Computed properties of Zn4GeTeSe4 (I4/m)

This crystal was modelled from Ca4GeSe5 (I4) by replacing 20% of the Se by Te in an ordered pattern, then replacing Ca by Zn.

Method
We optimised the atoms and lattice with plane-wave r2SCAN in VASP, keeping the symmetry. For comparison we relaxed it with PBEsol (VASP), the machine-learned potential PET-OMat-S and N12 (VASP).

Computing times, on virtual CPUs of a shared Intel Xeon server
Method | k-points | One run
r2SCAN (VASP) | 7×7×7 | 3.6 min on 16 CPUs
PBEsol (VASP) | 7×7×7 | 3 min on 2 CPUs
N12 (VASP) | 7×7×7 | 3.1 min on 4 CPUs
HSE06 (VASP) | 6×6×6 | 60 min on 16 CPUs
PET-OMat-S | n/a | under 1 s on 1 CPU
One run is the wall time to compute the 10-atom cell from scratch, at fixed geometry with those k-points, plus any analysis of its bands, orbitals and charges, which differs between methods. HSE06 (VASP) takes its exact exchange from every second k-point along each axis.

A machine-learned potential finds that this structure, once disturbed, distorts and gains at least 102 meV per atom. N12 is a nonseparable gradient functional of the Minnesota family, fitted to molecules and solids. The density of states is a broadened average over interpolated bands, and can be 20% or more from the value at the Fermi level itself.

Structure
data_Zn4GeTeSe4
_symmetry_space_group_name_H-M 'I4/m'
_symmetry_Int_Tables_number 87
_cell_length_a 8.562
_cell_length_b 8.562
_cell_length_c 5.541
_cell_angle_alpha 90
_cell_angle_beta 90
_cell_angle_gamma 90
loop_
_atom_site_label
_atom_site_fract_x
_atom_site_fract_y
_atom_site_fract_z
Zn1 0.3919 0.1867 0
Ge1 0 0 0
Te1 0 0 0.5
Se1 0.1005 0.3055 0

Properties
Property | Method and value
Formation energy (eV/atom) | r2SCAN gives −0.392, PBEsol gives −0.331, PET-OMat-S gives −0.317, N12 gives −0.256
Volume per atom (Å³) | r2SCAN gives 20.31, PBEsol gives 19.74, PET-OMat-S gives 21.01, N12 gives 19.78
Density of states at E_F (states/eV per atom) | r2SCAN gives 0.15, PBEsol gives 0.16, N12 gives 0.16

It has no band gap in r2SCAN. It has none in HSE06 either.

Stability
At 0 K, PET-OMat-S finds it unstable, with imaginary vibration at the zone centre (down to 92i cm⁻¹).